Relaxed structures: Zn2SnPbAs2Sb2

The Zn and Sn atoms of Zn2SnPbAs2Sb2 were arranged in different patterns on the sites that they share. All patterns used one cell of 16 atoms with 6 of these sites, and the atoms and the lattice relaxed.

Zn2SnPbAs2Sb2 (Fmm2), relaxed in r2SCAN (VASP):
{"group": "Fmm2", "cell": {"a": 8.721, "b": 8.746, "c": 12.192}, "sites": [["As", "8c", 0, 0.2437, 0.7348], ["Pb", "4a", 0, 0, 0.368], ["Sb", "8d", 0.2432, 0, 0.0165], ["Sn", "4a", 0, 0, 0.8661], ["Zn", "8b", 0.25, 0.25, 0.1352]]}

Zn2SnPbAs2Sb2 (Fmm2), relaxed in PBEsol (VASP):
{"group": "Fmm2", "cell": {"a": 8.673, "b": 8.724, "c": 12.115}, "sites": [["As", "8c", 0, 0.244, 0.7339], ["Pb", "4a", 0, 0, 0.3676], ["Sb", "8d", 0.2433, 0, 0.0177], ["Sn", "4a", 0, 0, 0.8657], ["Zn", "8b", 0.25, 0.25, 0.1352]]}

Zn2SnPbAs2Sb2 (Ama2), relaxed in PBEsol (VASP):
{"group": "Ama2", "cell": {"a": 8.597, "b": 8.632, "c": 12.316}, "sites": [["As", "4b", 0.25, 0.017, 0.1371], ["As", "4b", 0.25, 0.4842, 0.117], ["Pb", "4b", 0.25, 0.2669, 0.5041], ["Sb", "8c", 0.0244, 0.2732, 0.8718], ["Sn", "4a", 0, 0, 0.7489], ["Zn", "4a", 0, 0, 0.2296], ["Zn", "4b", 0.25, 0.2323, 0.0126]]}

Zn2SnPbAs2Sb2 (P1), relaxed in PBEsol (VASP):
16
Lattice="-3.0704 3.066 6.1329 3.0601 -3.0697 6.1298 6.097 6.0844 -0.0069" pbc="T T T"
Sn 6.154 4.543 1.616
Pb 3.043 1.393 1.691
As 1.332 3.081 3.075
As 4.662 6.157 3.157
Sn 3.053 4.491 4.527
Zn 0.096 1.509 4.576
Sb -1.597 3.03 5.867
Sb 1.733 0.148 6.027
Sb 1.371 6.231 5.981
Sb 4.541 2.735 6.122
Pb 6.092 4.645 7.628
Zn 2.966 1.532 7.852
As 1.627 2.908 9.338
As 4.568 6.135 9.375
Zn 2.955 4.629 10.439
Zn -0.033 1.615 10.606
